Relaxed structures: Mg3Cd5Se2Te6

In Mg3Cd5Se2Te6, every Cd atom was replaced by Zn, Hg or Pb. Each began in the structure of Mg3Cd5Se2Te6, and the atoms and the lattice relaxed within its symmetry.

Mg3Hg5Se2Te6 (Cm), held on the lattice of Mg3Cd5Se2Te6, relaxed in LDA:
{"group": "Cm", "cell": {"a": 7.703, "b": 4.447, "c": 29.127, "beta": 95.07}, "sites": [["Hg", "2a", 0.2462, 0.5, 0.2388], ["Hg", "2a", 0.2516, 0, 0.755], ["Hg", "2a", 0.3745, 0, 0.1232], ["Hg", "2a", 0.375, 0.5, 0.6252], ["Hg", "2a", 0.4983, 0, 0.4951], ["Mg", "2a", 0.0041, 0, 0.012], ["Mg", "2a", 0.1225, 0, 0.3678], ["Mg", "2a", 0.1283, 0.5, 0.8847], ["Se", "2a", 0.2163, 0.5, 0.1486], ["Se", "2a", 0.3439, 0, 0.0315], ["Te", "2a", 0.091, 0, 0.273], ["Te", "2a", 0.0965, 0.5, 0.7895], ["Te", "2a", 0.2199, 0, 0.6598], ["Te", "2a", 0.3433, 0.5, 0.5299], ["Te", "2a", 0.4664, 0, 0.3995], ["Te", "2a", 0.4722, 0.5, 0.9165]]}
